Relaxed structures: In3Ga3AlP7

In In3Ga3AlP7, one In atom in 9 (site 3 of 3) was replaced by Zn or Cd. All runs used one cell of 42 atoms, in which the atoms and the lattice relaxed.

In3Ga3AlP7 (R3m), relaxed in r2SCAN+D4:
{"group": "R3m", "cell": {"a": 3.977, "c": 68.523}, "sites": [["Al", "3a", 0, 0, 0.8577], ["Ga", "3a", 0, 0, 0.287], ["Ga", "3a", 0, 0, 0.4281], ["Ga", "3a", 0, 0, 0.9987], ["In", "3a", 0, 0, 0.1426], ["In", "3a", 0, 0, 0.5721], ["In", "3a", 0, 0, 0.7132], ["P", "3a", 0, 0, 0.1055], ["P", "3a", 0, 0, 0.2528], ["P", "3a", 0, 0, 0.3939], ["P", "3a", 0, 0, 0.5349], ["P", "3a", 0, 0, 0.6761], ["P", "3a", 0, 0, 0.8234], ["P", "3a", 0, 0, 0.9643]]}

In3Ga3AlP7 (R3m), relaxed in HSE06:
{"group": "R3m", "cell": {"a": 3.995, "c": 68.754}, "sites": [["Al", "3a", 0, 0, 0.1424], ["Ga", "3a", 0, 0, 0.0013], ["Ga", "3a", 0, 0, 0.5718], ["Ga", "3a", 0, 0, 0.7132], ["In", "3a", 0, 0, 0.2867], ["In", "3a", 0, 0, 0.428], ["In", "3a", 0, 0, 0.8573], ["P", "3a", 0, 0, 0.0357], ["P", "3a", 0, 0, 0.1767], ["P", "3a", 0, 0, 0.3238], ["P", "3a", 0, 0, 0.4652], ["P", "3a", 0, 0, 0.6061], ["P", "3a", 0, 0, 0.7475], ["P", "3a", 0, 0, 0.8944]]}

Zn substituting for In (site 3 of 3) in In3Ga3AlP7 (R3m), 1 in 9, relaxed in r2SCAN:
42
Lattice="5.9542 -3.4376 0.0083 5.9561 3.441 0.0041 -1.961 1.1322 22.8258" pbc="T T T"
P 3.963 -2.288 0.678
P 1.978 1.151 0.674
P 5.948 1.153 0.795
In 3.977 -2.295 3.234
In 1.992 1.142 3.23
Zn 5.964 1.143 3.177
P 5.957 -1.01 4.085
P 4.088 2.226 4.081
P 7.825 2.226 4.085
Ga 5.969 -1.141 6.421
Ga 3.997 2.279 6.419
Ga 7.945 2.281 6.421
P 0.013 0.002 7.18
P 3.975 -0.011 7.184
P 7.96 -0.009 7.187
In 0.015 -0.004 9.718
In 3.981 -0.01 9.722
In 7.958 -0.008 9.726
P 3.982 -2.299 10.72
P 1.998 1.14 10.715
P 5.968 1.141 10.71
Al 3.986 -2.302 13.07
Al 2.002 1.138 13.066
Al 5.971 1.139 13.063
P 5.97 -1.152 13.805
P 3.987 2.285 13.804
P 7.955 2.286 13.805
In 5.972 -1.154 16.358
In 3.988 2.284 16.359
In 7.957 2.285 16.358
P 0.015 -0.006 17.335
P 3.983 -0.009 17.339
P 7.952 -0.005 17.343
Ga 0.02 -0.01 19.696
Ga 3.989 -0.011 19.701
Ga 7.958 -0.008 19.705
P 2.006 1.14 20.43
P 5.968 1.141 20.434
P 9.942 1.135 20.438
Ga 2.033 1.153 22.811
Ga 5.946 1.153 22.816
Ga 3.99 4.543 22.811

Zn substituting for In (site 3 of 3) in In3Ga3AlP7 (R3m), 1 in 9, relaxed in PBEsol (doubtful: it relaxed to a cell whose proportions differ from the given one's by over 8%):
42
Lattice="5.9345 -3.4263 0.0066 5.9346 3.4264 0.0033 -1.9592 1.1312 22.7432" pbc="T T T"
P 3.952 -2.281 0.679
P 1.973 1.145 0.676
P 5.929 1.145 0.799
In 3.961 -2.286 3.225
In 1.982 1.139 3.222
Zn 5.94 1.139 3.159
P 5.936 -1.001 4.064
P 4.08 2.213 4.06
P 7.792 2.212 4.064
Ga 5.945 -1.137 6.395
Ga 3.978 2.272 6.393
Ga 7.913 2.272 6.395
P 0.01 0.003 7.149
P 3.958 -0.01 7.153
P 7.93 -0.01 7.156
In 0.011 -0.002 9.675
In 3.963 -0.009 9.679
In 7.927 -0.008 9.682
P 3.966 -2.29 10.675
P 1.988 1.137 10.671
P 5.944 1.137 10.664
Al 1.992 1.135 13.019
Al 5.947 1.135 13.014
Al 9.904 1.134 13.025
P 5.947 -1.148 13.755
P 3.97 2.277 13.756
P 7.924 2.277 13.755
In 5.948 -1.149 16.295
In 3.97 2.276 16.297
In 7.925 2.276 16.295
P 0.013 -0.005 17.273
P 3.968 -0.009 17.276
P 7.923 -0.006 17.279
Ga 0.017 -0.008 19.63
Ga 3.971 -0.01 19.633
Ga 7.926 -0.008 19.636
P 1.996 1.136 20.359
P 5.945 1.136 20.362
P 9.905 1.13 20.365
Ga 2.022 1.15 22.735
Ga 5.922 1.15 22.739
Ga 3.972 4.526 22.735

Zn substituting for In (site 3 of 3) in In3Ga3AlP7 (R3m), 1 in 9, relaxed in r2SCAN+D4:
42
Lattice="5.9324 -3.4251 0.0037 5.9323 3.4249 0.0019 -1.9668 1.1355 22.7638" pbc="T T T"
P 3.952 -2.282 0.673
P 1.974 1.143 0.671
P 5.929 1.143 0.789
In 3.958 -2.285 3.218
In 1.98 1.14 3.216
Zn 5.936 1.14 3.157
P 5.933 -1.006 4.07
P 4.074 2.215 4.068
P 7.792 2.214 4.07
Ga 5.939 -1.133 6.399
Ga 3.972 2.273 6.398
Ga 7.905 2.273 6.399
P 0.006 0.006 7.158
P 3.953 -0.008 7.159
P 7.923 -0.008 7.161
In 0.007 0.001 9.687
In 3.958 -0.006 9.689
In 7.92 -0.006 9.69
P 3.961 -2.287 10.689
P 1.984 1.138 10.687
P 5.938 1.138 10.678
Al 3.962 -2.288 13.031
Al 1.985 1.138 13.029
Al 5.939 1.138 13.024
P 5.939 -1.145 13.764
P 3.963 2.279 13.766
P 7.916 2.279 13.764
In 5.939 -1.145 16.308
In 3.963 2.279 16.311
In 7.916 2.279 16.308
P 0.008 -0.002 17.291
P 3.961 -0.006 17.293
P 7.915 -0.003 17.295
Ga 0.01 -0.004 19.645
Ga 3.963 -0.006 19.647
Ga 7.917 -0.004 19.649
P 1.989 1.139 20.374
P 5.936 1.139 20.376
P 9.895 1.132 20.378
Ga 2.014 1.153 22.747
Ga 5.912 1.153 22.75
Ga 3.963 4.529 22.747

Zn substituting for In (site 3 of 3) in In3Ga3AlP7 (R3m), 1 in 9, relaxed in HSE06:
42
Lattice="5.9566 -3.4391 -0.0003 5.9567 3.4393 -0.0002 -1.9865 1.1469 22.8979" pbc="T T T"
P 3.971 -2.293 0.674
P 1.986 1.146 0.674
P 5.957 1.146 0.77
Zn 5.957 1.146 3.148
In 3.971 -2.293 3.219
In 1.986 1.146 3.219
P 5.956 -1.021 4.114
P 4.079 2.23 4.114
P 7.834 2.231 4.114
Ga 5.956 -1.135 6.458
Ga 3.98 2.288 6.458
Ga 7.932 2.288 6.458
P 0 0.008 7.228
P 3.964 -0.004 7.228
P 7.948 -0.003 7.227
In -0.001 0.004 9.769
In 3.967 -0.001 9.769
In 7.944 -0.001 9.768
P 5.956 1.147 10.746
P 3.97 -2.292 10.754
P 1.985 1.147 10.755
Al 3.971 -2.293 13.107
Al 1.985 1.147 13.107
Al 5.956 1.147 13.101
P 5.956 -1.145 13.842
P 3.971 2.293 13.844
P 7.941 2.293 13.842
In 1.984 -1.146 16.394
In 5.956 -1.145 16.394
In 3.971 2.293 16.397
P 0 0.001 17.371
P 3.97 -0.001 17.371
P 7.941 0.001 17.371
Ga 0 0.001 19.737
Ga 3.97 0 19.737
Ga 7.941 0.001 19.737
P 1.987 1.148 20.477
P 5.954 1.148 20.477
P 9.927 1.144 20.477
Ga 2.013 1.163 22.858
Ga 5.928 1.163 22.858
Ga 3.97 4.554 22.858

Cd substituting for In (site 3 of 3) in In3Ga3AlP7 (R3m), 1 in 9, spin-polarized, relaxed in r2SCAN:
42
Lattice="5.9685 -3.4459 0.0044 5.9706 3.4496 0.0022 -1.9769 1.1414 22.987" pbc="T T T"
P 5.964 1.155 0.625
P 3.975 -2.294 0.663
P 1.985 1.152 0.66
Cd 5.974 1.149 3.142
In 3.984 -2.298 3.228
In 1.994 1.146 3.225
P 5.969 -1.126 4.196
P 3.996 2.291 4.193
P 7.942 2.29 4.196
Ga 5.978 -1.161 6.531
Ga 2.006 -1.149 6.529
Ga 3.984 2.298 6.531
P 3.992 -0.001 7.289
P 7.963 0 7.289
P 5.979 3.44 7.289
In 3.99 -0.003 9.831
In 7.967 -0.002 9.833
In 5.979 3.443 9.831
P 3.986 -2.301 10.816
P 1.997 1.146 10.814
P 5.977 1.147 10.82
Al 3.988 -2.302 13.168
Al 1.998 1.144 13.166
Al 5.98 1.145 13.171
P 1.998 -1.153 13.903
P 5.977 -1.153 13.905
P 3.988 2.295 13.899
In 1.999 -1.154 16.458
In 5.978 -1.153 16.46
In 3.989 2.295 16.452
P 3.987 0 17.435
P 7.968 -0.002 17.437
P 5.975 3.444 17.435
Ga 3.989 -0.001 19.794
Ga 7.972 -0.005 19.797
Ga 5.977 3.442 19.794
P 3.988 -2.295 20.528
P 1.993 1.141 20.526
P 5.984 1.143 20.529
Ga 2.01 1.151 22.902
Ga 5.967 1.153 22.906
Ga 3.99 4.58 22.902

Cd substituting for In (site 3 of 3) in In3Ga3AlP7 (R3m), 1 in 9, spin-polarized, relaxed in PBEsol (doubtful: it relaxed to a cell whose proportions differ from the given one's by over 8%):
42
Lattice="5.9496 -3.435 0.0058 5.9504 3.4363 0.0029 -1.9666 1.1354 22.8869" pbc="T T T"
P 5.944 1.149 0.636
P 3.962 -2.287 0.666
P 1.979 1.148 0.663
Cd 5.954 1.144 3.133
In 3.971 -2.291 3.22
In 1.987 1.142 3.217
P 5.951 -1.114 4.17
P 3.991 2.277 4.166
P 7.907 2.275 4.17
Ga 5.96 -1.159 6.5
Ga 2 -1.146 6.498
Ga 3.972 2.288 6.499
P 3.98 -0.002 7.251
P 7.938 -0.002 7.253
P 5.96 3.426 7.251
In 3.977 -0.004 9.781
In 7.942 -0.004 9.783
In 5.959 3.429 9.781
P 3.974 -2.294 10.763
P 1.991 1.141 10.761
P 5.959 1.141 10.768
Al 3.977 -2.296 13.113
Al 1.994 1.139 13.11
Al 5.962 1.139 13.116
P 1.994 -1.151 13.845
P 5.96 -1.151 13.848
P 3.977 2.285 13.839
In 1.996 -1.152 16.387
In 5.962 -1.152 16.39
In 3.979 2.284 16.38
P 3.978 -0.003 17.361
P 7.946 -0.006 17.364
P 5.959 3.428 17.361
Ga 3.981 -0.004 19.715
Ga 7.95 -0.009 19.719
Ga 5.961 3.426 19.715
P 3.98 -2.291 20.444
P 1.99 1.134 20.441
P 5.969 1.135 20.446
Ga 2.007 1.144 22.813
Ga 5.952 1.145 22.818
Ga 3.98 4.561 22.813

Cd substituting for In (site 3 of 3) in In3Ga3AlP7 (R3m), 1 in 9, spin-polarized, relaxed in r2SCAN+D4:
42
Lattice="5.9485 -3.4344 0.0039 5.9488 3.435 0.0019 -1.9719 1.1384 22.9076" pbc="T T T"
P 5.944 1.148 0.622
P 3.962 -2.287 0.659
P 1.979 1.147 0.657
Cd 5.952 1.144 3.129
In 3.969 -2.29 3.215
In 1.985 1.143 3.213
P 5.949 -1.123 4.179
P 3.984 2.279 4.176
P 7.913 2.279 4.179
Ga 5.956 -1.157 6.506
Ga 1.997 -1.145 6.504
Ga 3.968 2.289 6.505
P 3.977 -0.001 7.26
P 7.934 -0.001 7.261
P 5.956 3.426 7.26
In 3.974 -0.003 9.793
In 7.938 -0.003 9.794
In 5.956 3.429 9.793
P 3.972 -2.293 10.779
P 1.989 1.141 10.777
P 5.956 1.141 10.783
Al 3.973 -2.293 13.123
Al 1.99 1.14 13.122
Al 5.957 1.14 13.127
P 1.991 -1.149 13.856
P 5.956 -1.149 13.858
P 3.973 2.286 13.851
In 1.991 -1.149 16.402
In 5.956 -1.149 16.404
In 3.973 2.286 16.395
P 3.973 -0.001 17.378
P 7.94 -0.004 17.38
P 5.953 3.43 17.378
Ga 3.974 -0.001 19.73
Ga 7.943 -0.006 19.732
Ga 5.954 3.428 19.73
P 3.973 -2.287 20.458
P 1.984 1.137 20.456
P 5.962 1.137 20.459
Ga 2.001 1.147 22.825
Ga 5.946 1.147 22.829
Ga 3.974 4.563 22.825
